Relaxed structures: W5CrN6

One point defect at a time was put into W5CrN6: W-on-Cr antisite; W vacancy (site 5 of 5). The perfect cell has 48 atoms. Its lattice was held, and the atoms relaxed.

W5CrN6 (P3m1), spin-polarized, relaxed in r2SCAN:
{"group": "P3m1", "cell": {"a": 2.937, "c": 18.503}, "sites": [["Cr", "1a", 0, 0, 0.0415], ["N", "1a", 0, 0, 0.1446], ["N", "1a", 0, 0, 0.4876], ["N", "1a", 0, 0, 0.831], ["N", "1c", "2/3", "1/3", 0.0047], ["N", "1c", "2/3", "1/3", 0.3166], ["N", "1c", "2/3", "1/3", 0.6602], ["W", "1a", 0, 0, 0.3803], ["W", "1a", 0, 0, 0.724], ["W", "1c", "2/3", "1/3", 0.21], ["W", "1c", "2/3", "1/3", 0.5529], ["W", "1c", "2/3", "1/3", 0.8966]]}

W5CrN6 (P3m1), spin-polarized, relaxed in PBEsol:
{"group": "P3m1", "cell": {"a": 2.915, "c": 18.483}, "sites": [["Cr", "1a", 0, 0, 0.0424], ["N", "1a", 0, 0, 0.1438], ["N", "1a", 0, 0, 0.4876], ["N", "1a", 0, 0, 0.8314], ["N", "1c", "2/3", "1/3", 0.0044], ["N", "1c", "2/3", "1/3", 0.3165], ["N", "1c", "2/3", "1/3", 0.6601], ["W", "1a", 0, 0, 0.3804], ["W", "1a", 0, 0, 0.7242], ["W", "1c", "2/3", "1/3", 0.2097], ["W", "1c", "2/3", "1/3", 0.5528], ["W", "1c", "2/3", "1/3", 0.8968]]}

A neutral W-on-Cr antisite in W5CrN6 (P3m1), 48-atom cell, spin-polarized, relaxed in r2SCAN:
{"group": "P3m1", "cell": {"a": 5.875, "c": 18.503}, "sites": [["Cr", "3d", 0.0049, 0.5024, 0.9585], ["N", "1a", 0, 0, 0.171], ["N", "1a", 0, 0, 0.5131], ["N", "1a", 0, 0, 0.8479], ["N", "1b", "1/3", "2/3", 0.3407], ["N", "1b", "1/3", "2/3", 0.6826], ["N", "1b", "1/3", "2/3", 0.9978], ["N", "3d", 0.0004, 0.5002, 0.8553], ["N", "3d", 0.3346, 0.1673, 0.3407], ["N", "3d", 0.3352, 0.1676, 0.9984], ["N", "3d", 0.3398, 0.1699, 0.6815], ["N", "3d", 0.5002, 0.0004, 0.5115], ["N", "3d", 0.5002, 0.0005, 0.1705], ["W", "1a", 0, 0, 0.2779], ["W", "1a", 0, 0, 0.62], ["W", "1a", 0, 0, 0.9492], ["W", "1b", "1/3", "2/3", 0.1052], ["W", "1b", "1/3", "2/3", 0.4475], ["W", "1b", "1/3", "2/3", 0.7894], ["W", "3d", 0.0005, 0.5003, 0.2771], ["W", "3d", 0.0019, 0.501, 0.6179], ["W", "3d", 0.3321, 0.1661, 0.4475], ["W", "3d", 0.3325, 0.1662, 0.106], ["W", "3d", 0.3443, 0.1721, 0.7877]]}

A neutral W-on-Cr antisite in W5CrN6 (P3m1), 48-atom cell, spin-polarized, relaxed in PBEsol:
{"group": "P3m1", "cell": {"a": 5.83, "c": 18.483}, "sites": [["Cr", "3d", 0.0096, 0.5048, 0.9553], ["N", "1a", 0, 0, 0.1708], ["N", "1a", 0, 0, 0.5131], ["N", "1a", 0, 0, 0.8522], ["N", "1b", "1/3", "2/3", 0.341], ["N", "1b", "1/3", "2/3", 0.6822], ["N", "1b", "1/3", "2/3", 0.9976], ["N", "3d", 0.0005, 0.5002, 0.8545], ["N", "3d", 0.002, 0.501, 0.1703], ["N", "3d", 0.3355, 0.1677, 0.3407], ["N", "3d", 0.34, 0.17, 0.6818], ["N", "3d", 0.3539, 0.1769, 0.9991], ["N", "3d", 0.5005, 0.0009, 0.5114], ["W", "1a", 0, 0, 0.2779], ["W", "1a", 0, 0, 0.6203], ["W", "1a", 0, 0, 0.9553], ["W", "1b", "1/3", "2/3", 0.1046], ["W", "1b", "1/3", "2/3", 0.4475], ["W", "1b", "1/3", "2/3", 0.789], ["W", "3d", 0.0008, 0.5004, 0.2769], ["W", "3d", 0.0008, 0.5004, 0.6179], ["W", "3d", 0.332, 0.166, 0.4474], ["W", "3d", 0.3339, 0.167, 0.106], ["W", "3d", 0.3373, 0.1686, 0.7882]]}

A neutral W vacancy (site 5 of 5) in W5CrN6 (P3m1), 48-atom cell, spin-polarized, relaxed in r2SCAN:
{"group": "P3m1", "cell": {"a": 5.875, "c": 18.503}, "sites": [["Cr", "1a", 0, 0, 0.9569], ["Cr", "3d", 0.0022, 0.5011, 0.956], ["N", "1a", 0, 0, 0.1678], ["N", "1a", 0, 0, 0.5145], ["N", "1a", 0, 0, 0.8506], ["N", "1b", "1/3", "2/3", 0.3372], ["N", "1b", "1/3", "2/3", 0.6699], ["N", "1b", "1/3", "2/3", 0.9938], ["N", "3d", 0.0005, 0.5002, 0.8525], ["N", "3d", 0.0076, 0.5038, 0.5131], ["N", "3d", 0.3341, 0.167, 0.3415], ["N", "3d", 0.3349, 0.1674, 0.9929], ["N", "3d", 0.3359, 0.168, 0.6907], ["N", "3d", 0.5005, 0.0011, 0.1677], ["W", "1a", 0, 0, 0.2763], ["W", "1a", 0, 0, 0.6225], ["W", "1b", "1/3", "2/3", 0.1021], ["W", "1b", "1/3", "2/3", 0.4454], ["W", "3d", 0.332, 0.166, 0.4487], ["W", "3d", 0.3332, 0.1666, 0.1015], ["W", "3d", 0.3579, 0.179, 0.7964], ["W", "3d", 0.503, 0.006, 0.2756], ["W", "3d", 0.5065, 0.0131, 0.6209]]}

A neutral W vacancy (site 5 of 5) in W5CrN6 (P3m1), 48-atom cell, spin-polarized, relaxed in PBEsol:
{"group": "P3m1", "cell": {"a": 5.83, "c": 18.483}, "sites": [["Cr", "1c", "2/3", "1/3", 0.9566], ["Cr", "3d", 0.1672, 0.3343, 0.9535], ["N", "1a", 0, 0, 0.3393], ["N", "1a", 0, 0, 0.6737], ["N", "1a", 0, 0, 0.9918], ["N", "1c", "2/3", "1/3", 0.1675], ["N", "1c", "2/3", "1/3", 0.5146], ["N", "1c", "2/3", "1/3", 0.8545], ["N", "3d", 0.0004, 0.5002, 0.341], ["N", "3d", 0.002, 0.501, 0.6905], ["N", "3d", 0.0026, 0.5013, 0.9938], ["N", "3d", 0.165, 0.33, 0.8518], ["N", "3d", 0.1651, 0.3301, 0.5138], ["N", "3d", 0.1657, 0.3314, 0.1671], ["W", "1a", 0, 0, 0.1002], ["W", "1a", 0, 0, 0.4472], ["W", "1c", "2/3", "1/3", 0.2759], ["W", "1c", "2/3", "1/3", 0.6231], ["W", "3d", 0.0001, 0.5001, 0.1016], ["W", "3d", 0.0159, 0.5079, 0.7964], ["W", "3d", 0.1676, 0.3353, 0.2755], ["W", "3d", 0.1717, 0.3435, 0.6217], ["W", "3d", 0.5005, 0.0009, 0.4485]]}
